Bi7AsSe4 (P3m1)

The starting structure is that of Bi2Se (P-3m1), with 1/8 of the Bi replaced by As in one ordered arrangement.

PBE+D3(BJ): plane-wave DFT (VASP), gave the structure

Computing times, on virtual CPUs of a shared server
Method | k-points | One run
PBE+D3(BJ) (VASP) | 8×8×1 | 4.3 min on 1 CPU
r2SCAN+rVV10 (VASP) | 8×8×1 | 28 min on 1 CPU
One run is the wall time to compute the 12-atom cell from scratch, at fixed geometry with those k-points, plus any analysis of its bands, orbitals and charges, which differs between methods.

The density of states is a broadened average over interpolated bands, and can be 20% or more from the value at the Fermi level itself. The k-mesh alone can make changes of about 3% in the density of states, so its trend here is hardly resolved.

The crystal is trigonal (P3m1). Its primitive cell in POSCAR format:
Bi7AsSe4
1.0
3.561 0 -2.0559
-3.561 0 -2.0559
0 23.8671 0
As Se Bi
1 4 7
Direct
0 0 0.1296
0.3333 0.6667 0.2149
0.6667 0.3333 0.7812
0 0 0.6347
0 0 0.3612
0.3333 0.6667 0.4523
0.6667 0.3333 0.5379
0.3333 0.6667 0.7067
0.6667 0.3333 0.286
0.3333 0.6667 0.9555
0.6667 0.3333 0.0669
0 0 0.8729

Property | PBE+D3(BJ)
Formation energy (eV/atom) | −0.163
Volume per atom (Å³) | 29.12
Density of states within 0.4 eV of E_F (states/eV per atom) | 0.39

It has no band gap in PBE+D3(BJ), and the states at the Fermi level are mainly Bi p and Se p.